Sb3InSe2S2Te2 (Cm)

Sb3InSe2S2Te2 was built from Sb3GaSe4Te2 (Cm; itself made from Sb2Se2Te by substitution) by replacing 50% of the Se by S in an ordered pattern, then replacing Ga by In.

The geometry is from r2SCAN+D3(BJ) (our DFT code, 500 eV cutoff) under symmetry constraints. Single-point runs followed with the hybrid HSE06+D3(BJ) (VASP). Values from rVV10 (our DFT code) follow a separate relaxation.

Computing times, on virtual CPUs of a shared AMD EPYC server
Method | k-points | One run
r2SCAN+D3(BJ) (our DFT code) | 6×4×6 | 3.2 min on 1 CPU
rVV10 (our DFT code) | 6×4×6 | 2.1 min on 1 CPU
r2SCAN+D3(BJ)+SOC (our DFT code) | 6×4×6 | 3.8 min on 4 CPUs
TASK (GPAW) | 6×4×6 | not given
M05-2X (VASP) | 4×2×4 | not given
HSE06+D3(BJ) (VASP) | 4×2×4 | not given
One run is the wall time to compute the 10-atom cell from scratch, at fixed geometry with those k-points, plus any analysis of its bands, orbitals and charges, which differs between methods.

Spin-orbit coupling is left out of the properties listed below, though the crystal holds Sb and Te. The formation energy's elemental references include the S8 molecule.

The crystal is monoclinic (Cm). Its primitive cell in extended XYZ format, in Å:
10
Lattice="0 4.0352 0 -0.8063 0 6.9592 9.7683 -2.0176 0.0101" pbc="T T T"
In 7.479 0 5.629
S 8.95 2.018 6.811
S 6.32 2.018 4.299
Se 6.491 0 0.744
Se -0.346 2.018 3.564
Sb 7.776 2.018 2.169
Sb 1.83 2.018 1.383
Sb 1.242 0 4.933
Te 3.355 0 2.78
Te 2.991 2.018 6.22

Band gap (eV): r2SCAN+D3(BJ) gives 0.58, HSE06+D3(BJ) gives 0.79, rVV10 gives 0.31
Formation energy (eV/atom): r2SCAN+D3(BJ) gives −0.350, rVV10 gives −0.304
Volume per atom (Å³): r2SCAN+D3(BJ) gives 27.43, rVV10 gives 28.51
Harmonic-mean electron mass (m_e): rVV10 gives 0.194
Harmonic-mean hole mass (m_e): r2SCAN+D3(BJ) gives 0.28, rVV10 gives 0.16

M05-2X typically makes a semiconductor's gap 2.1 eV too wide. The hybrid M05-2X in the program VASP disagrees on the band gap, giving 2.54 eV.

At 0 K, r2SCAN+D3(BJ) finds no imaginary vibration at the zone centre.